Relaxed structures from a DFT study of Mg on Ga's site in Ga2O3 (C2/m)

They can include metastable forms and reference structures, such as a clean host or a free molecule. Learned potentials proposed many of the starting structures, and made any amorphous part.

A periodic cell (Ga63MgO96, charge +1), relaxed in r2SCAN:
160
Lattice="0 -12.1589 0 10.8679 0 5.6456 -2.7772 -6.0795 11.2817" pbc="T T T"
O -0.295 -10.616 1.355
O -0.305 -7.583 1.369
O -0.305 -4.547 1.368
O -0.294 -1.515 1.352
Ga 0.716 -12.145 1.633
Ga 0.691 -9.099 1.664
Ga 0.688 -6.064 1.652
Ga 0.692 -3.031 1.661
O 3.563 -7.625 2.147
O 3.566 -4.506 2.144
O 3.349 -11.384 2.528
O 3.348 -0.75 2.529
O 1.204 -9.121 3.429
O 1.198 -6.065 3.418
O 1.203 -3.01 3.427
O 0.964 -12.144 3.452
Ga 4.004 -7.604 3.938
Ga 4.005 -4.528 3.935
Ga 4.076 -10.701 4.145
Ga 4.077 -1.434 4.146
O 5 -9.143 4.178
O 4.987 -6.066 4.216
O 5.004 -2.99 4.173
O 5.132 -12.146 4.464
Ga 0.763 -13.663 4.593
Ga 7.021 -12.146 4.615
Ga 0.763 -10.625 4.595
Ga 6.936 -9.107 4.604
Ga 0.805 -7.587 4.58
Ga 6.902 -6.067 4.592
Ga 0.805 -4.543 4.578
Ga 6.937 -3.025 4.604
O 2.664 -13.646 5.322
O 8.853 -12.146 5.303
O 2.664 -10.645 5.322
O 8.82 -9.092 5.292
O 2.696 -7.596 5.266
O 8.797 -6.066 5.283
O 2.697 -4.532 5.264
O 8.819 -3.042 5.294
O 0.609 -12.145 6.002
O 6.784 -10.607 6.012
O 0.625 -9.1 5.982
O 6.738 -7.588 5.978
O 0.646 -6.064 5.974
O 6.738 -4.543 5.978
O 0.626 -3.03 5.981
O 6.786 -1.525 6.014
Ga 2.485 -12.144 6.708
Ga 8.667 -10.615 6.703
Ga 2.513 -9.107 6.673
Ga 8.647 -7.582 6.68
Ga 2.527 -6.064 6.657
Ga 8.647 -4.55 6.682
Ga 2.513 -3.022 6.67
Ga 8.667 -1.517 6.707
O -1.717 -13.671 7.021
O -1.718 -10.613 7.02
O 4.43 -9.12 6.987
O -1.695 -7.574 7.006
O 4.425 -6.063 7.001
O -1.695 -4.551 7.007
O 4.431 -3.005 6.984
O 4.409 -12.142 7.07
Ga -0.708 -15.184 7.293
Ga 5.444 -13.654 7.314
Ga -0.735 -12.142 7.281
Ga 5.444 -10.63 7.313
Ga -0.709 -9.099 7.294
Ga 5.415 -7.588 7.296
Ga -0.684 -6.062 7.291
Ga 5.415 -4.537 7.296
O 2.128 -13.673 7.839
O 8.301 -12.145 7.849
O 2.129 -10.616 7.84
O 8.283 -9.089 7.844
O 2.165 -7.587 7.821
O 8.277 -6.066 7.837
O 2.17 -4.541 7.822
O 8.285 -3.042 7.846
O -0.254 -12.142 9.048
O -0.248 -15.182 9.075
O 5.915 -13.67 9.085
O 5.914 -10.618 9.085
O -0.246 -9.103 9.075
O 5.874 -7.58 9.071
O -0.173 -6.066 9.059
O 5.867 -4.547 9.073
Ga 2.679 -13.649 9.568
Ga 8.773 -12.144 9.623
Ga 2.681 -10.64 9.57
Ga 8.742 -9.086 9.618
Ga 2.645 -7.603 9.584
Ga 8.761 -6.065 9.61
Ga 2.652 -4.528 9.584
Ga 8.744 -3.043 9.62
O 3.635 -15.171 9.92
O 9.726 -13.688 9.929
O 3.663 -12.145 9.896
O 9.725 -10.6 9.93
O 3.636 -9.116 9.91
O 9.77 -7.58 9.89
O 3.595 -6.068 9.931
O 9.77 -4.55 9.89
Ga -0.603 -16.715 10.226
Ga 5.547 -15.187 10.242
Ga -0.617 -13.647 10.185
Ga 5.562 -12.145 10.239
Ga -0.62 -10.636 10.188
Ga 5.547 -9.1 10.239
Ga -0.609 -7.573 10.227
Ga 5.529 -6.065 10.239
O 1.309 -13.599 10.844
O 1.31 -10.691 10.848
O 1.318 -16.603 10.909
O 7.421 -15.196 10.932
O 7.428 -12.144 10.936
O 7.42 -9.093 10.932
O 1.317 -7.691 10.912
O 7.426 -6.063 10.916
O 5.357 -13.672 11.64
O -0.753 -12.145 11.616
O 5.358 -10.62 11.637
O 5.373 -7.588 11.627
O -0.786 -6.068 11.553
O 5.372 -4.541 11.627
O -0.711 -15.207 11.668
O -0.713 -9.093 11.66
Ga 1.21 -15.045 12.089
Ga 1.214 -9.243 12.091
Mg 1.245 -6.067 12.07
Ga 7.249 -13.667 12.33
Ga 1.121 -12.146 12.312
Ga 7.25 -10.623 12.329
Ga 7.263 -7.579 12.323
Ga 7.263 -4.548 12.323
O 3.029 -12.144 12.635
O 3.006 -15.216 12.688
O 3.013 -9.077 12.682
O 3.089 -6.067 12.721
Ga 4.025 -13.67 12.944
Ga 4.029 -10.62 12.945
Ga 4.073 -16.721 12.963
Ga 4.075 -7.571 12.965
O 6.885 -15.186 13.48
O 6.881 -12.145 13.487
O 6.882 -9.102 13.478
O 6.889 -6.064 13.481
O 4.55 -16.692 14.736
O 4.485 -13.668 14.716
O 4.487 -10.624 14.718
O 4.554 -7.6 14.737
Ga 7.352 -9.105 15.249
Ga 7.357 -15.185 15.251
Ga 7.35 -12.145 15.258
Ga 7.387 -6.064 15.251
O 8.369 -16.694 15.521
O 8.366 -7.596 15.519
O 8.354 -13.664 15.555
O 8.351 -10.624 15.552

A periodic cell (Ga31MgO48, charge +1), relaxed in HSE06:
80
Lattice="7.5168 1.5199 -5.6385 -6.1282 7.5993 -0.0024 4.7396 7.5993 5.6432" pbc="T T T"
O 3.458 6.073 -5.275
Ga 5.409 5.911 -4.865
Ga 5.34 3.002 -4.607
O 7.243 3.061 -4.287
O 1.114 7.596 -4.3
Ga 8.233 4.573 -3.974
Ga 2.085 6.073 -4.006
Ga 2.113 9.124 -4.004
O 4.994 4.607 -3.522
O 4.994 1.519 -3.439
O 4.743 8.376 -3.074
O 4.747 9.86 -3.081
O 2.541 3.053 -2.194
O 2.538 6.123 -2.227
O 8.739 7.575 -2.195
O 2.32 9.131 -2.18
O 2.564 12.159 -2.203
Ga 5.447 4.635 -1.762
Ga -0.705 6.054 -1.685
Ga -0.659 9.157 -1.682
O 6.421 6.156 -1.474
Ga 5.476 7.692 -1.47
Ga 5.474 10.554 -1.481
O 6.387 12.108 -1.459
O 0.297 4.545 -1.368
O 0.248 10.717 -1.358
O 0.217 7.588 -1.314
O 6.536 9.123 -1.155
Ga 2.189 4.601 -1.095
Ga 2.207 1.502 -1.045
Ga 8.353 6.082 -1.035
Ga 2.149 7.619 -1.037
Ga 8.422 9.101 -1.043
Ga 2.166 10.65 -1.037
O 4.105 4.662 -0.459
O -2.031 5.952 -0.368
O -2.017 9.235 -0.371
O 4.111 13.643 -0.372
O 4.06 7.634 -0.306
O 10.253 9.104 -0.345
O 4.063 10.624 -0.316
O 2.039 6.073 0.341
O -4.136 7.584 0.274
O 2.01 12.167 0.35
O 2.083 3.03 0.393
O 8.204 7.57 0.378
O 2.012 9.137 0.375
O 8.2 10.662 0.373
Mg -2.102 7.594 0.791
Ga -2.118 10.815 0.77
Ga 3.929 12.154 1.034
Ga 3.913 6.135 1.058
Ga 3.892 9.126 1.089
Ga 3.953 15.18 1.053
O 5.839 6.093 1.332
O 5.856 12.14 1.343
O -0.307 4.577 1.383
O -0.255 7.582 1.443
O 5.83 9.111 1.429
O -0.339 10.616 1.398
Ga 0.727 6.089 1.675
Ga 6.856 7.598 1.673
Ga 0.693 9.098 1.673
Ga 6.852 10.625 1.665
Ga 0.674 12.155 1.654
O 3.601 4.536 2.127
O 3.551 7.605 2.235
O 3.563 10.654 2.198
O 3.606 13.659 2.192
O 1.175 9.109 3.439
O 1.117 12.138 3.43
O 1.217 15.176 3.435
Ga 4.101 10.607 3.925
Ga -2.121 12.12 3.918
Ga 4.069 7.575 3.992
O 5.057 9.095 4.248
O -1.113 13.626 4.214
Ga 0.793 10.604 4.555
Ga 0.779 13.669 4.596
O 2.732 10.562 5.19

A periodic cell (Ga31MgO48, charge -1), relaxed in HSE06:
80
Lattice="7.5168 1.5199 -5.6385 -6.1282 7.5993 -0.0024 4.7396 7.5993 5.6432" pbc="T T T"
O 3.414 6.058 -5.282
Ga 5.327 3.041 -4.596
Ga 5.317 6.1 -4.585
O 7.236 3.041 -4.258
O 1.105 7.597 -4.264
Ga 8.224 4.562 -3.97
Ga 2.093 6.079 -3.973
Ga 2.111 9.119 -3.994
O 4.981 1.519 -3.442
O 4.976 4.548 -3.437
O 4.914 7.53 -3.406
O 2.531 3.04 -2.21
O 2.528 6.073 -2.196
O 8.69 7.594 -2.188
O 2.538 9.115 -2.205
O 2.54 12.164 -2.193
Ga 5.435 4.561 -1.664
Ga -0.713 6.072 -1.658
Ga 5.421 7.589 -1.679
Ga -0.708 9.128 -1.66
Ga 5.424 10.642 -1.684
O 0.29 4.556 -1.38
O 6.425 6.076 -1.353
O 0.278 7.599 -1.38
O 6.411 9.115 -1.369
O 0.3 10.642 -1.379
O 6.422 12.156 -1.358
Ga 2.211 1.507 -1.035
Ga 2.199 4.551 -1.04
Ga 8.33 6.081 -1.036
Ga 2.191 7.597 -1.044
Ga 8.325 9.12 -1.048
Ga 2.206 10.636 -1.048
O 4.096 4.569 -0.366
O -2.048 6.009 -0.393
O 4.09 7.6 -0.358
O 10.227 9.115 -0.36
O -2.047 9.184 -0.398
O 4.096 10.639 -0.357
O 4.099 13.675 -0.363
O -4.148 7.597 0.299
O 2.023 3.055 0.354
O 2.042 6.076 0.359
O 8.173 7.6 0.366
O 2.045 9.127 0.358
O 8.167 10.629 0.367
O 2.041 12.16 0.368
Ga 3.93 6.078 1.037
Mg -2.205 7.597 1.036
Ga 3.93 9.118 1.04
Ga -2.202 10.614 1.044
Ga 3.932 12.157 1.043
Ga 3.939 15.199 1.047
O -0.28 4.561 1.386
O 5.842 6.079 1.371
O -0.242 7.598 1.398
O 5.839 9.116 1.37
O -0.281 10.634 1.373
O 5.839 12.158 1.377
Ga 0.706 6.088 1.67
Ga 6.829 7.598 1.661
Ga 0.705 9.109 1.669
Ga 6.825 10.637 1.663
Ga 0.696 12.155 1.664
O 3.589 4.565 2.194
O 3.587 7.599 2.202
O -2.603 9.184 2.228
O 3.586 10.638 2.203
O 3.591 13.677 2.198
O 1.17 9.126 3.449
O 1.147 12.154 3.435
O 1.174 15.196 3.421
Ga 4.051 7.595 3.978
Ga 4.04 10.638 3.981
Ga -2.082 12.149 3.965
O -1.098 13.669 4.25
O 5.03 9.12 4.252
Ga 0.814 10.643 4.603
Ga 0.822 13.686 4.609
O 2.707 10.625 5.285

A periodic cell (Ga31MgO48, net moment 1 μB), relaxed in HSE06:
80
Lattice="7.5168 1.5199 -5.6385 -6.1282 7.5993 -0.0024 4.7396 7.5993 5.6432" pbc="T T T"
O 3.431 6.081 -5.245
Ga 5.347 6.007 -4.698
Ga 5.316 3.025 -4.599
O 7.223 3.052 -4.267
O 1.083 7.597 -4.263
Ga 8.225 4.564 -3.967
Ga 2.059 6.072 -3.98
Ga 2.075 9.125 -4
O 4.988 4.56 -3.455
O 4.967 1.518 -3.445
O 5.028 7.543 -3.354
O 2.531 3.052 -2.217
O 2.574 6.102 -2.217
O 8.687 7.59 -2.187
O 2.562 9.096 -2.221
O 2.541 12.159 -2.194
Ga 5.432 4.554 -1.674
Ga -0.722 6.073 -1.657
Ga -0.711 9.131 -1.671
Ga 5.408 10.66 -1.684
Ga 5.481 7.6 -1.491
O 0.297 4.567 -1.378
O 6.436 6.068 -1.359
O 0.266 7.6 -1.372
O 6.423 9.139 -1.375
O 0.304 10.64 -1.395
O 6.415 12.164 -1.349
Ga 2.211 4.563 -1.051
Ga 2.207 10.628 -1.051
Ga 2.208 1.524 -1.035
Ga 8.349 6.072 -1.03
Ga 2.173 7.601 -1.043
Ga 8.344 9.123 -1.048
O 4.1 4.578 -0.371
O -2.043 6.003 -0.359
O 10.226 9.116 -0.359
O -2.05 9.208 -0.409
O 4.087 10.631 -0.356
O 4.098 13.675 -0.357
O 4.075 7.602 -0.331
O 2.044 6.08 0.348
O -4.141 7.58 0.329
O 2.018 3.066 0.352
O 8.159 7.601 0.365
O 2.029 9.115 0.355
O 8.165 10.64 0.359
O 2.036 12.156 0.367
Mg -2.196 7.673 0.965
Ga -2.207 10.631 1.047
Ga 3.918 12.157 1.046
Ga 3.922 15.193 1.048
Ga 3.93 6.073 1.056
Ga 3.915 9.125 1.06
O -0.299 4.575 1.401
O 5.844 6.085 1.374
O -0.268 7.574 1.414
O 5.837 9.108 1.369
O -0.288 10.638 1.372
O 5.825 12.151 1.379
Ga 0.731 6.086 1.67
Ga 6.839 7.598 1.688
Ga 0.683 9.105 1.664
Ga 6.821 10.633 1.655
Ga 0.696 12.155 1.67
O 3.574 4.57 2.201
O 3.569 7.599 2.207
O -2.597 9.189 2.224
O 3.574 10.64 2.205
O 3.573 13.675 2.206
O 1.164 9.119 3.437
O 1.14 12.158 3.448
O 1.184 15.197 3.447
Ga 4.046 7.596 3.979
Ga 4.067 10.639 3.966
Ga -2.087 12.158 3.969
O 5.038 9.115 4.251
O -1.1 13.675 4.258
Ga 0.802 10.632 4.582
Ga 0.81 13.686 4.618
O 2.709 10.607 5.252

A periodic cell (Ga31MgO48, net moment 1 μB), relaxed in HSE06:
80
Lattice="7.5168 1.5199 -5.6385 -6.1282 7.5993 -0.0024 4.7396 7.5993 5.6432" pbc="T T T"
O 3.408 6.063 -5.274
Ga 5.317 3.044 -4.59
Ga 5.307 6.1 -4.586
O 7.218 3.039 -4.267
O 1.077 7.587 -4.23
Ga 8.218 4.543 -3.983
Ga 2.079 6.072 -3.982
Ga 2.074 9.112 -4.004
O 5 1.507 -3.423
O 4.976 4.553 -3.434
O 4.969 7.547 -3.413
O 2.532 3.039 -2.218
O 2.494 6.085 -2.197
O 8.675 7.606 -2.205
O 2.499 9.101 -2.213
O 2.546 12.161 -2.209
Ga 5.442 4.561 -1.662
Ga 5.444 7.585 -1.679
Ga 5.433 10.648 -1.68
Ga -0.734 6.056 -1.641
Ga -0.727 9.147 -1.642
O 0.29 4.559 -1.375
O 6.439 6.071 -1.35
O 6.442 9.118 -1.435
O 0.306 10.64 -1.372
O 6.427 12.16 -1.353
O 0.232 7.599 -1.152
Ga 2.206 4.544 -1.055
Ga 2.218 10.641 -1.065
Ga 2.195 1.513 -1.044
Ga 8.337 6.071 -1.037
Ga 2.235 7.597 -1.041
Ga 8.334 9.122 -1.027
O 4.096 4.569 -0.372
O -2.069 6.017 -0.385
O 4.109 7.602 -0.367
O 10.222 9.118 -0.361
O -2.065 9.182 -0.389
O 4.098 10.632 -0.368
O 4.09 13.677 -0.366
O -4.181 7.597 0.296
O 2.024 3.056 0.352
O 2.068 6.081 0.354
O 8.176 7.602 0.361
O 2.069 9.123 0.35
O 8.171 10.628 0.364
O 2.051 12.16 0.368
Ga 3.954 6.076 1.036
Mg -2.287 7.599 1.009
Ga 3.954 9.12 1.038
Ga -2.208 10.618 1.044
Ga 3.929 12.156 1.049
Ga 3.928 15.197 1.042
O -0.196 7.601 1.255
O 5.855 9.12 1.34
O -0.275 4.555 1.37
O 5.851 6.089 1.368
O -0.271 10.647 1.358
O 5.83 12.154 1.373
Ga 0.781 6.009 1.663
Ga 6.838 7.606 1.662
Ga 0.782 9.192 1.663
Ga 6.826 10.642 1.657
Ga 0.703 12.174 1.66
O 3.588 4.569 2.194
O 3.593 7.601 2.194
O -2.549 9.17 2.22
O 3.575 10.634 2.2
O 3.603 13.688 2.217
O 1.154 9.116 3.434
O 1.142 12.157 3.433
O 1.168 15.2 3.423
Ga 4.048 7.599 3.974
Ga 4.033 10.643 3.98
Ga -2.085 12.148 3.966
O 5.024 9.126 4.241
O -1.11 13.671 4.258
Ga 0.812 10.654 4.607
Ga 0.804 13.687 4.6
O 2.695 10.631 5.279

A periodic cell (Ga31MgO48, charge +1), relaxed in DD-RSH-CAM:
80
Lattice="7.5168 1.5199 -5.6385 -6.1282 7.5993 -0.0024 4.7396 7.5993 5.6432" pbc="T T T"
O 3.463 6.066 -5.271
Ga 5.412 5.904 -4.882
Ga 5.347 2.997 -4.614
O 7.252 3.057 -4.296
O 1.122 7.597 -4.308
Ga 8.228 4.573 -3.975
Ga 2.082 6.073 -4.008
Ga 2.111 9.123 -4
O 5.037 4.599 -3.532
O 5.034 1.516 -3.444
O 4.779 8.386 -3.056
O 4.783 9.848 -3.063
O 2.503 3.053 -2.19
O 2.495 6.121 -2.222
O 8.698 7.577 -2.193
O 2.325 9.132 -2.177
O 2.518 12.162 -2.199
Ga 5.455 4.633 -1.765
Ga -0.697 6.058 -1.684
Ga -0.659 9.156 -1.682
O 6.41 6.154 -1.455
Ga 5.48 7.694 -1.453
Ga 5.476 10.55 -1.463
O 0.287 4.546 -1.361
O 0.245 10.712 -1.357
O 6.38 12.106 -1.448
O 0.217 7.593 -1.317
Ga 2.178 4.603 -1.093
O 6.533 9.122 -1.135
Ga 2.198 1.5 -1.039
Ga 8.348 6.084 -1.031
Ga 2.147 7.622 -1.033
Ga 8.413 9.101 -1.038
Ga 2.163 10.651 -1.032
O 4.099 4.657 -0.472
O -2.036 5.948 -0.379
O 10.243 9.105 -0.356
O -2.027 9.238 -0.38
O 4.105 13.641 -0.386
O 4.057 7.637 -0.305
O 4.058 10.625 -0.318
O 2.046 6.073 0.349
O -4.136 7.585 0.279
O 2.086 3.038 0.4
O 8.212 7.568 0.388
O 2.015 9.138 0.383
O 8.208 10.661 0.382
O 2.018 12.167 0.36
Mg -2.103 7.594 0.796
Ga -2.117 10.823 0.755
Ga 3.935 12.155 1.03
Ga 3.96 15.179 1.046
Ga 3.917 6.14 1.053
Ga 3.893 9.128 1.088
O 5.843 6.096 1.327
O 5.865 12.14 1.333
O -0.303 4.576 1.368
O -0.244 7.583 1.419
O 5.836 9.111 1.42
O -0.335 10.62 1.379
Ga 0.72 6.088 1.671
Ga 6.853 7.599 1.671
Ga 0.685 9.1 1.67
Ga 6.848 10.625 1.665
Ga 0.669 12.157 1.651
O 3.638 4.543 2.119
O 3.585 7.608 2.233
O 3.602 10.654 2.196
O 3.646 13.66 2.187
O 1.136 9.107 3.441
O 1.08 12.136 3.432
O 1.179 15.175 3.438
Ga 4.106 10.607 3.926
Ga -2.112 12.119 3.914
Ga 4.072 7.574 3.993
O -1.12 13.627 4.227
O 5.048 9.095 4.256
Ga 0.786 10.601 4.555
Ga 0.773 13.668 4.602
O 2.726 10.564 5.179

A periodic cell (Ga31MgO48, net moment 1 μB), relaxed in DD-RSH-CAM:
80
Lattice="7.5168 1.5199 -5.6385 -6.1282 7.5993 -0.0024 4.7396 7.5993 5.6432" pbc="T T T"
O 3.413 6.065 -5.263
Ga 5.322 3.042 -4.599
Ga 5.316 6.1 -4.596
O 7.223 3.034 -4.275
O 1.085 7.583 -4.256
Ga 8.213 4.533 -3.983
Ga 2.072 6.071 -3.98
Ga 2.062 9.106 -4.004
O 5.027 1.511 -3.435
O 5.014 4.554 -3.443
O 5.011 7.545 -3.418
O 2.496 3.038 -2.213
O 2.472 6.079 -2.196
O 8.643 7.603 -2.188
O 2.476 9.108 -2.213
O 2.51 12.161 -2.205
Ga 5.445 4.559 -1.665
Ga 5.442 7.585 -1.673
Ga 5.438 10.647 -1.675
Ga -0.718 6.07 -1.647
Ga -0.712 9.131 -1.648
O 0.284 4.56 -1.37
O 6.433 9.117 -1.423
O 0.297 10.639 -1.368
O 6.429 6.071 -1.343
O 6.42 12.162 -1.346
O 0.237 7.6 -1.198
Ga 2.197 4.542 -1.052
Ga 2.203 7.597 -1.053
Ga 2.205 10.642 -1.062
Ga 2.19 1.512 -1.039
Ga 8.326 6.067 -1.023
Ga 8.325 9.122 -1.011
O 4.089 4.571 -0.384
O -2.069 6.016 -0.399
O 4.088 7.602 -0.379
O 10.217 9.118 -0.376
O -2.066 9.184 -0.403
O 4.088 10.632 -0.378
O 4.083 13.675 -0.377
O -4.183 7.597 0.302
O 2.029 3.054 0.364
O 2.067 6.084 0.365
O 8.176 7.6 0.371
O 2.069 9.122 0.361
O 8.171 10.629 0.374
O 2.052 12.158 0.378
Ga 3.961 6.078 1.025
Mg -2.3 7.6 1.002
Ga 3.961 9.118 1.03
Ga -2.2 10.619 1.032
Ga 3.936 12.156 1.041
Ga 3.934 15.196 1.037
O -0.185 7.602 1.339
O 5.858 9.121 1.334
O -0.264 4.547 1.364
O 5.857 6.096 1.358
O -0.262 10.656 1.354
O 5.837 12.153 1.365
Ga 0.807 5.972 1.681
Ga 6.832 7.611 1.664
Ga 0.807 9.23 1.682
Ga 6.819 10.641 1.658
Ga 0.698 12.185 1.662
O 3.621 4.57 2.186
O 3.628 7.6 2.186
O -2.507 9.176 2.216
O 3.607 10.632 2.193
O 3.63 13.683 2.205
O 1.106 12.157 3.438
O 1.132 15.2 3.427
O 1.123 9.119 3.451
Ga 4.055 7.599 3.972
Ga 4.039 10.645 3.978
Ga -2.081 12.149 3.965
O 5.016 9.128 4.25
O -1.115 13.67 4.259
Ga 0.803 10.658 4.623
Ga 0.799 13.687 4.607
O 2.692 10.629 5.268

A periodic cell (Ga31MgO48, charge -1), relaxed in DD-RSH-CAM:
80
Lattice="7.5168 1.5199 -5.6385 -6.1282 7.5993 -0.0024 4.7396 7.5993 5.6432" pbc="T T T"
O 3.42 6.057 -5.271
Ga 5.334 3.04 -4.603
Ga 5.324 6.098 -4.593
O 7.242 3.042 -4.267
O 1.112 7.596 -4.272
Ga 8.219 4.561 -3.973
Ga 2.087 6.078 -3.976
Ga 2.104 9.118 -3.997
O 5.02 1.519 -3.446
O 5.016 4.547 -3.441
O 4.957 7.524 -3.407
O 2.49 3.04 -2.206
O 2.489 6.074 -2.192
O 8.649 7.593 -2.184
O 2.499 9.115 -2.203
O 2.502 12.163 -2.191
Ga 5.44 4.561 -1.661
Ga -0.708 6.072 -1.656
Ga 5.428 7.588 -1.674
Ga -0.702 9.129 -1.658
Ga 5.43 10.644 -1.678
O 0.282 4.556 -1.372
O 0.271 7.599 -1.372
O 6.404 9.116 -1.361
O 0.293 10.643 -1.371
O 6.418 6.075 -1.345
O 6.415 12.158 -1.348
Ga 2.203 1.507 -1.029
Ga 2.191 4.551 -1.034
Ga 8.323 6.079 -1.03
Ga 2.184 7.598 -1.038
Ga 8.317 9.12 -1.04
Ga 2.198 10.635 -1.041
O 4.088 4.571 -0.378
O -2.056 6.003 -0.407
O 4.082 7.599 -0.368
O 10.219 9.115 -0.37
O -2.056 9.191 -0.412
O 4.087 10.64 -0.367
O 4.091 13.675 -0.373
O -4.146 7.597 0.308
O 2.031 3.057 0.364
O 2.05 6.076 0.368
O 8.18 7.598 0.377
O 2.052 9.127 0.369
O 8.173 10.629 0.378
O 2.048 12.16 0.379
Ga 3.938 6.077 1.03
Mg -2.196 7.598 1.032
Ga 3.937 9.117 1.032
Ga -2.194 10.616 1.037
Ga 3.94 12.157 1.037
Ga 3.946 15.199 1.041
O -0.273 4.56 1.377
O 5.849 6.079 1.363
O -0.228 7.598 1.392
O 5.846 9.116 1.362
O -0.273 10.635 1.365
O 5.846 12.157 1.369
Ga 0.702 6.085 1.668
Ga 6.824 7.598 1.657
Ga 0.701 9.111 1.668
Ga 6.82 10.637 1.66
Ga 0.691 12.155 1.662
O 3.63 4.565 2.192
O 3.627 7.599 2.198
O -2.56 9.19 2.228
O 3.626 10.638 2.199
O 3.631 13.677 2.195
O 1.106 12.154 3.439
O 1.131 15.196 3.423
O 1.129 9.126 3.454
Ga 4.055 7.595 3.98
Ga 4.045 10.638 3.983
Ga -2.076 12.151 3.969
O 5.022 9.12 4.26
O -1.105 13.671 4.259
Ga 0.806 10.644 4.611
Ga 0.815 13.687 4.615
O 2.7 10.622 5.273

A periodic cell (Ga31MgO48, net moment 1 μB), relaxed in DD-RSH-CAM:
80
Lattice="7.5168 1.5199 -5.6385 -6.1282 7.5993 -0.0024 4.7396 7.5993 5.6432" pbc="T T T"
O 3.441 6.078 -5.237
Ga 5.354 5.991 -4.723
Ga 5.322 3.018 -4.603
O 7.23 3.049 -4.279
O 1.092 7.594 -4.276
Ga 8.214 4.565 -3.971
Ga 2.06 6.072 -3.979
Ga 2.073 9.123 -4.003
O 5.027 4.556 -3.464
O 5.007 1.514 -3.449
O 5.05 7.537 -3.338
O 2.488 3.053 -2.215
O 2.52 6.099 -2.206
O 8.649 7.587 -2.182
O 2.515 9.097 -2.215
O 2.505 12.158 -2.195
Ga 5.435 4.555 -1.676
Ga -0.713 6.071 -1.659
Ga -0.705 9.136 -1.671
Ga 5.416 10.659 -1.684
Ga 5.494 7.599 -1.454
O 0.287 4.563 -1.364
O 0.255 7.602 -1.361
O 6.419 9.139 -1.359
O 0.298 10.643 -1.385
O 6.43 6.066 -1.347
O 6.41 12.163 -1.34
Ga 2.201 1.526 -1.035
Ga 2.203 4.562 -1.043
Ga 8.346 6.068 -1.029
Ga 2.163 7.601 -1.034
Ga 8.342 9.122 -1.047
Ga 2.202 10.63 -1.048
O 4.093 4.585 -0.382
O -2.049 5.99 -0.377
O 10.217 9.115 -0.368
O -2.06 9.215 -0.422
O 4.081 10.629 -0.37
O 4.09 13.673 -0.368
O 4.069 7.604 -0.334
O -4.133 7.583 0.335
O 2.024 3.067 0.364
O 2.046 6.078 0.363
O 8.169 7.599 0.375
O 2.036 9.118 0.362
O 8.175 10.638 0.369
O 2.046 12.159 0.377
Mg -2.18 7.683 0.95
Ga -2.2 10.638 1.042
Ga 3.927 12.154 1.037
Ga 3.931 15.19 1.043
Ga 3.929 6.076 1.054
Ga 3.916 9.124 1.057
O -0.301 4.575 1.393
O 5.847 6.089 1.363
O -0.256 7.58 1.41
O 5.842 9.108 1.358
O -0.277 10.64 1.359
O 5.833 12.153 1.366
Ga 0.719 6.087 1.67
Ga 6.835 7.599 1.686
Ga 0.681 9.106 1.661
Ga 6.816 10.634 1.651
Ga 0.691 12.159 1.664
O 3.618 4.574 2.199
O 3.61 7.601 2.211
O -2.552 9.198 2.218
O 3.615 10.64 2.2
O 3.615 13.672 2.2
O 1.126 9.12 3.441
O 1.146 15.197 3.448
O 1.097 12.159 3.451
Ga 4.054 7.596 3.986
Ga 4.073 10.636 3.964
Ga -2.08 12.158 3.974
O 5.031 9.116 4.264
O -1.107 13.674 4.27
Ga 0.792 10.628 4.581
Ga 0.803 13.69 4.625
O 2.702 10.61 5.242
